Computed properties of La2NiPtGa4Al8 (I4/mmm)

This crystal was built from LaPdGa2Al4 (P4/mmm) by replacing 50% of the Pd by Pt in an ordered pattern, then replacing Pd by Ni.

r2SCAN: meta-GGA DFT, gave the structure
PBEsol: plane-wave DFT, relaxed for itself
PET-OMat-S: machine-learned potential, relaxed for itself

Computing times, on virtual CPUs of a shared AMD EPYC server
Method | k-points | One run
r2SCAN | 5×5×5 | 44 s on 1 CPU
PBEsol | 5×5×5 | 27 s on 1 CPU
r2SCAN+rVV10 | 5×5×5 | 36 s on 1 CPU
PET-OMat-S | n/a | under 1 s on 1 CPU
PBEsol+DMFT (w2dynamics) | 6×6×6 | not given
One run is the wall time to compute the 16-atom cell from scratch, at fixed geometry with those k-points, plus any analysis of its bands, orbitals and charges, which differs between methods. DMFT's k-points and times are for primitive cells, which can have fewer atoms, and one run covers its bands and all the iterations of its loop.

The properties listed below are for a state with no moment on Ni. The density of states is a broadened average over interpolated bands, and can be 20% or more from the value at the Fermi level itself.

Property | r2SCAN | PBEsol | PET-OMat-S
Formation energy (eV/atom) | −0.700 | −0.643 | −0.602
Volume per atom (Å³) | 18.40 | 18.13 | 18.85
Bulk modulus (GPa) | 100 | 99 | 84
Density of states within 0.4 eV of E_F (states/eV per atom) | 0.20 | 0.22 | n/a
Shear modulus (GPa) | 63 | 61 | 48
Debye temperature from elasticity (K) | 412 | 404 | 362
Highest phonon at Γ (cm⁻¹) | n/a | 369 | 340

It has no band gap in r2SCAN. Dynamical mean-field theory (PBEsol+DMFT in w2dynamics; U = 8.5 eV and J = 0.93 eV on Ni d; no 4f states) describes the paramagnet at 600 K. Such results depend on U and J. The paramagnet is a Fermi liquid. It has a mass enhancement of 1.0 and no large unscreened d moment.

At 0 K, PBEsol finds no imaginary vibration at the zone centre.

The crystal is tetragonal (I4/mmm). Its primitive cell in extended XYZ format, in Å:
16
Lattice="-4.243 4.243 0 -4.243 -4.243 0 4.243 0 8.1757" pbc="T T T"
Al -4.243 -2.06 2.743
Al -4.243 2.06 2.743
Al 0 2.183 5.432
Al 0 -2.183 5.432
Al -6.303 0 2.743
Al -2.183 0 2.743
Al 2.183 0 5.432
Al -2.183 0 5.432
Ga -2.121 -2.121 1.217
Ga -2.121 2.121 1.217
Ga -2.121 -2.121 6.959
Ga -2.121 2.121 6.959
Pt 0 0 4.088
Ni -4.243 0 4.088
La 0 0 0.026
La 0 0 8.149